Relaxed structures: TiSnSSe3

One point defect at a time was put into TiSnSSe3: Se-on-S antisite (next to 3 Ti); Sn vacancy (next to 6 Se); Sn vacancy (next to 3 S and 3 Se). The perfect cell has 36 atoms. Its lattice was held, and the atoms relaxed.

TiSnSSe3 (P3m1), relaxed in r2SCAN+D3(BJ):
{"group": "P3m1", "cell": {"a": 3.659, "c": 24.25}, "sites": [["S", "1c", "2/3", "1/3", 0.1834], ["S", "1c", "2/3", "1/3", 0.9459], ["Se", "1b", "1/3", "2/3", 0.0599], ["Se", "1b", "1/3", "2/3", 0.3109], ["Se", "1b", "1/3", "2/3", 0.5598], ["Se", "1b", "1/3", "2/3", 0.8208], ["Se", "1c", "2/3", "1/3", 0.4385], ["Se", "1c", "2/3", "1/3", 0.6866], ["Sn", "1a", 0, 0, 0.244], ["Sn", "1a", 0, 0, 0.7537], ["Ti", "1a", 0, 0, 0.4992], ["Ti", "1a", 0, 0, 0.9973]]}

TiSnSSe3 (P3m1), relaxed in rVV10:
{"group": "P3m1", "cell": {"a": 3.726, "c": 24.099}, "sites": [["S", "1c", "2/3", "1/3", 0.1809], ["S", "1c", "2/3", "1/3", 0.9462], ["Se", "1b", "1/3", "2/3", 0.0618], ["Se", "1b", "1/3", "2/3", 0.3126], ["Se", "1b", "1/3", "2/3", 0.5607], ["Se", "1b", "1/3", "2/3", 0.8231], ["Se", "1c", "2/3", "1/3", 0.4368], ["Se", "1c", "2/3", "1/3", 0.6843], ["Sn", "1a", 0, 0, 0.2434], ["Sn", "1a", 0, 0, 0.7538], ["Ti", "1a", 0, 0, 0.4988], ["Ti", "1a", 0, 0, 0.9975]]}

A neutral Se-on-S antisite (next to 3 Ti) in TiSnSSe3 (P3m1), 36-atom cell, relaxed in r2SCAN+D3(BJ):
{"group": "P31m", "cell": {"a": 6.338, "c": 24.25}, "sites": [["S", "1a", 0, 0, 0.8159], ["S", "2b", "1/3", "2/3", 0.0529], ["S", "2b", "1/3", "2/3", 0.8159], ["Se", "1a", 0, 0, 0.0594], ["Se", "1a", 0, 0, 0.3143], ["Se", "1a", 0, 0, 0.5619], ["Se", "2b", "1/3", "2/3", 0.3145], ["Se", "2b", "1/3", "2/3", 0.5619], ["Se", "3c", 0, 0.3299, 0.9387], ["Se", "3c", 0, 0.3333, 0.4406], ["Se", "3c", 0, 0.3333, 0.6885], ["Se", "3c", 0, 0.3342, 0.1804], ["Sn", "3c", 0, 0.6665, 0.2474], ["Sn", "3c", 0, 0.6666, 0.7553], ["Ti", "3c", 0, 0.6602, 0.0006], ["Ti", "3c", 0, 0.6667, 0.5012]]}

A neutral Se-on-S antisite (next to 3 Ti) in TiSnSSe3 (P3m1), 36-atom cell, relaxed in rVV10:
{"group": "P31m", "cell": {"a": 6.453, "c": 24.099}, "sites": [["S", "1a", 0, 0, 0.8182], ["S", "2b", "1/3", "2/3", 0.0531], ["S", "2b", "1/3", "2/3", 0.8183], ["Se", "1a", 0, 0, 0.0599], ["Se", "1a", 0, 0, 0.3163], ["Se", "1a", 0, 0, 0.5635], ["Se", "2b", "1/3", "2/3", 0.3166], ["Se", "2b", "1/3", "2/3", 0.5635], ["Se", "3c", 0, 0.3295, 0.9371], ["Se", "3c", 0, 0.3333, 0.6867], ["Se", "3c", 0, 0.3334, 0.4398], ["Se", "3c", 0, 0.3346, 0.1777], ["Sn", "3c", 0, 0.6664, 0.247], ["Sn", "3c", 0, 0.6666, 0.7558], ["Ti", "3c", 0, 0.6581, 0.0005], ["Ti", "3c", 0, "2/3", 0.5016]]}

A neutral Sn vacancy (next to 6 Se) in TiSnSSe3 (P3m1), 36-atom cell, relaxed in r2SCAN+D3(BJ):
{"group": "P31m", "cell": {"a": 6.338, "c": 24.25}, "sites": [["S", "3c", 0, 0.3333, 0.8155], ["S", "3c", 0, 0.3338, 0.0552], ["Se", "3c", 0, 0.3133, 0.3153], ["Se", "3c", 0, 0.3326, 0.5593], ["Se", "3c", 0, 0.6655, 0.4379], ["Se", "3c", 0, 0.6666, 0.6878], ["Se", "3c", 0, 0.6671, 0.9412], ["Se", "3c", 0, 0.676, 0.1821], ["Sn", "1a", 0, 0, 0.7549], ["Sn", "2b", "1/3", "2/3", 0.2492], ["Sn", "2b", "1/3", "2/3", 0.7549], ["Ti", "1a", 0, 0, 0.0046], ["Ti", "1a", 0, 0, 0.4981], ["Ti", "2b", "1/3", "2/3", 0.0039], ["Ti", "2b", "1/3", "2/3", 0.4987]]}

A neutral Sn vacancy (next to 6 Se) in TiSnSSe3 (P3m1), 36-atom cell, relaxed in rVV10:
{"group": "P31m", "cell": {"a": 6.453, "c": 24.099}, "sites": [["S", "3c", 0, 0.3334, 0.8181], ["S", "3c", 0, 0.334, 0.0548], ["Se", "3c", 0, 0.3061, 0.3176], ["Se", "3c", 0, 0.3323, 0.5608], ["Se", "3c", 0, 0.6648, 0.4372], ["Se", "3c", 0, 0.6666, 0.6862], ["Se", "3c", 0, 0.6672, 0.9391], ["Se", "3c", 0, 0.6864, 0.1799], ["Sn", "1a", 0, 0, 0.7556], ["Sn", "2b", "1/3", "2/3", 0.2486], ["Sn", "2b", "1/3", "2/3", 0.7556], ["Ti", "1a", 0, 0, 0.0044], ["Ti", "1a", 0, 0, 0.4986], ["Ti", "2b", "1/3", "2/3", 0.0033], ["Ti", "2b", "1/3", "2/3", 0.4994]]}

A neutral Sn vacancy (next to 3 S and 3 Se) in TiSnSSe3 (P3m1), 36-atom cell, relaxed in r2SCAN+D3(BJ):
35
Lattice="0 6.3378 0 -5.4887 -3.1689 0 0 0 24.2499" pbc="T T T"
Ti -5.216 -2.991 0.123
Ti -3.391 0.172 0.159
Ti -1.565 3.349 0.164
S -5.218 -0.88 1.391
S -1.555 -0.874 1.39
S -3.389 2.29 1.392
Se -3.619 -2.083 4.307
Se -5.449 1.086 4.307
Se -1.789 1.086 4.307
Sn -5.458 -3.146 5.926
Sn -3.629 0.022 5.926
Sn -1.799 3.191 5.926
Se -5.467 -1.04 7.55
Se -1.808 -1.04 7.55
Se -3.638 2.129 7.55
Se -1.984 0.961 10.5
Se -3.814 4.125 10.499
Se -0.153 4.123 10.5
Ti -3.821 -0.103 11.959
Ti -1.988 3.059 11.97
Ti -0.156 6.233 11.951
Se -3.82 2.017 13.442
Se -0.152 2.004 13.442
Se -1.991 5.175 13.409
Se -2.766 0.348 16.467
Se -0.669 3.802 16.53
Se -0.486 -0.203 16.594
Sn -3.145 0.281 19.003
Sn -1.282 3.499 19.022
S -3.372 2.555 19.725
S -4.982 -0.956 19.939
S -1.271 -0.71 20.121
Se -3.379 -1.934 22.891
Se -5.205 1.235 22.889
Se -1.557 1.249 22.884

A neutral Sn vacancy (next to 3 S and 3 Se) in TiSnSSe3 (P3m1), 36-atom cell, relaxed in rVV10:
35
Lattice="0 6.4531 0 -5.5886 -3.2266 0 0 0 24.0992" pbc="T T T"
Ti -5.298 -3.039 0.058
Ti -3.439 0.174 0.171
Ti -1.585 3.42 0.171
S -5.279 -0.877 1.368
S -1.544 -0.872 1.366
S -3.413 2.348 1.368
Se -3.704 -2.134 4.225
Se -5.568 1.094 4.226
Se -1.84 1.095 4.226
Sn -5.581 -3.217 5.888
Sn -3.718 0.009 5.888
Sn -1.856 3.236 5.892
Se -1.869 -1.074 7.559
Se -3.732 2.151 7.56
Se -0.004 2.151 7.56
Se -2.057 0.965 10.428
Se -3.92 4.179 10.428
Se -0.197 4.177 10.427
Ti -3.927 -0.122 11.89
Ti -0.195 6.329 11.876
Ti -2.059 3.095 11.953
Se -3.933 2.034 13.407
Se -0.19 2.021 13.412
Se -2.069 5.255 13.368
Se -2.739 0.419 16.335
Se -0.573 3.931 16.375
Se -0.409 -0.139 16.524
Sn -3.203 0.287 18.913
Sn -1.306 3.552 18.899
S -3.449 2.614 19.631
S -5.076 -1.009 19.828
S -1.278 -0.73 20.035
Se -3.397 -1.946 22.701
Se -5.25 1.277 22.694
Se -1.541 1.295 22.687
